Relaxed structures: InAl2As3

Biaxial strain was applied to InAl2As3 in the (001) plane. Positive strain is tensile. The atoms and the rest of the lattice relaxed, so that the only stress is the imposed one.

InAl2As3 (Imm2), relaxed in r2SCAN (VASP):
{"group": "Imm2", "cell": {"a": 4.107, "b": 12.324, "c": 5.819}, "sites": [["Al", "4d", 0, 0.3311, 0], ["As", "2b", 0, 0.5, 0.7777], ["As", "4d", 0, 0.1753, 0.7366], ["In", "2a", 0, 0, 0.999]]}

InAl2As3 (Imm2), relaxed in HSE06 (VASP):
{"group": "Imm2", "cell": {"a": 4.106, "b": 12.318, "c": 5.817}, "sites": [["Al", "4d", 0, 0.3312, 0], ["As", "2b", 0, 0.5, 0.7769], ["As", "4d", 0, 0.175, 0.737], ["In", "2a", 0, 0, 0.9992]]}

InAl2As3 (Imm2), -1.2% biaxial strain in the (001) plane, relaxed in r2SCAN (VASP):
{"group": "Imm2", "cell": {"a": 4.057, "b": 12.176, "c": 5.888}, "sites": [["Al", "4d", 0, 0.3311, 0.0001], ["As", "2b", 0, 0.5, 0.7773], ["As", "4d", 0, 0.1754, 0.7368], ["In", "2a", 0, 0, 0.9988]]}

InAl2As3 (Imm2), -1.2% biaxial strain in the (001) plane, relaxed in PBEsol (VASP):
{"group": "Imm2", "cell": {"a": 4.059, "b": 12.169, "c": 5.884}, "sites": [["Al", "4d", 0, 0.3311, 0.0003], ["As", "2b", 0, 0.5, 0.7758], ["As", "4d", 0, 0.1749, 0.7374], ["In", "2a", 0, 0, 0.9988]]}

InAl2As3 (Imm2), -1.2% biaxial strain in the (001) plane, relaxed in HSE06 (VASP):
{"group": "Imm2", "cell": {"a": 4.056, "b": 12.171, "c": 5.885}, "sites": [["Al", "4d", 0, 0.3311, 0.0001], ["As", "2b", 0, 0.5, 0.7765], ["As", "4d", 0, 0.1751, 0.7372], ["In", "2a", 0, 0, 0.999]]}

InAl2As3 (Imm2), -2.4% biaxial strain in the (001) plane, relaxed in r2SCAN (VASP):
{"group": "Imm2", "cell": {"a": 4.008, "b": 12.028, "c": 5.955}, "sites": [["Al", "4d", 0, 0.331, 0.9998], ["As", "2b", 0, 0.5, 0.223], ["As", "4d", 0, 0.1756, 0.263], ["In", "2a", 0, 0, 0.0014]]}

InAl2As3 (Imm2), -2.4% biaxial strain in the (001) plane, relaxed in PBEsol (VASP):
{"group": "Imm2", "cell": {"a": 4.01, "b": 12.022, "c": 5.955}, "sites": [["Al", "4d", 0, 0.3311, 0.9996], ["As", "2b", 0, 0.5, 0.2246], ["As", "4d", 0, 0.1751, 0.2625], ["In", "2a", 0, 0, 0.0014]]}

InAl2As3 (Imm2), -2.4% biaxial strain in the (001) plane, relaxed in HSE06 (VASP):
{"group": "Imm2", "cell": {"a": 4.007, "b": 12.023, "c": 5.952}, "sites": [["Al", "4d", 0, 0.331, 0.0002], ["As", "2b", 0, 0.5, 0.7763], ["As", "4d", 0, 0.1753, 0.7373], ["In", "2a", 0, 0, 0.9988]]}

InAl2As3 (Imm2), -3.6% biaxial strain in the (001) plane, relaxed in r2SCAN (VASP):
{"group": "Imm2", "cell": {"a": 3.959, "b": 11.881, "c": 6.021}, "sites": [["Al", "4d", 0, 0.3309, 0.0003], ["As", "2b", 0, 0.5, 0.7768], ["As", "4d", 0, 0.1757, 0.7371], ["In", "2a", 0, 0, 0.9985]]}

InAl2As3 (Imm2), -3.6% biaxial strain in the (001) plane, relaxed in PBEsol (VASP):
{"group": "Imm2", "cell": {"a": 3.96, "b": 11.874, "c": 6.024}, "sites": [["Al", "4d", 0, 0.331, 0.0005], ["As", "2b", 0, 0.5, 0.7752], ["As", "4d", 0, 0.1753, 0.7377], ["In", "2a", 0, 0, 0.9984]]}

InAl2As3 (Imm2), -3.6% biaxial strain in the (001) plane, relaxed in HSE06 (VASP):
{"group": "Imm2", "cell": {"a": 3.958, "b": 11.875, "c": 6.018}, "sites": [["Al", "4d", 0, 0.3309, 0.9998], ["As", "2b", 0, 0.5, 0.2239], ["As", "4d", 0, 0.1754, 0.2626], ["In", "2a", 0, 0, 0.0013]]}

InAl2As3 (Imm2), -3.6% biaxial strain in the (001) plane, other dimensions held, relaxed in r2SCAN (VASP):
{"group": "Imm2", "cell": {"a": 3.959, "b": 11.881, "c": 5.819}, "sites": [["Al", "4d", 0, 0.331, 0.0006], ["As", "2b", 0, 0.5, 0.7776], ["As", "4d", 0, 0.1757, 0.7367], ["In", "2a", 0, 0, 0.9978]]}

InAl2As3 (Imm2), -3.6% biaxial strain in the (001) plane, other dimensions held, relaxed in PBEsol (VASP):
{"group": "Imm2", "cell": {"a": 3.96, "b": 11.874, "c": 5.812}, "sites": [["Al", "4d", 0, 0.3311, 0.0008], ["As", "2b", 0, 0.5, 0.7761], ["As", "4d", 0, 0.1753, 0.7372], ["In", "2a", 0, 0, 0.9978]]}

InAl2As3 (Imm2), -3.6% biaxial strain in the (001) plane, other dimensions held, relaxed in HSE06 (VASP):
{"group": "Imm2", "cell": {"a": 3.958, "b": 11.875, "c": 5.817}, "sites": [["Al", "4d", 0, 0.331, 0.9994], ["As", "2b", 0, 0.5, 0.2231], ["As", "4d", 0, 0.1755, 0.263], ["In", "2a", 0, 0, 0.0019]]}
